Relaxed structures: Rb3OBr

In Rb3OBr, a fraction x of the Rb atoms was replaced by Cs. Every composition used one cell of 10 atoms with 6 of these sites, and the atoms and the lattice relaxed.

Rb3OBr (Pm-3m), relaxed in PBE (VASP):
{"group": "Pm-3m", "cell": {"a": 5.578}, "sites": [["Br", "1a", 0, 0, 0], ["O", "1b", 0.5, 0.5, 0.5], ["Rb", "3c", 0, 0.5, 0.5]]}

Cs3OBr (Pm-3m), relaxed in PBE (VASP):
{"group": "Pm-3m", "cell": {"a": 5.889}, "sites": [["Br", "1a", 0, 0, 0], ["Cs", "3c", 0, 0.5, 0.5], ["O", "1b", 0.5, 0.5, 0.5]]}
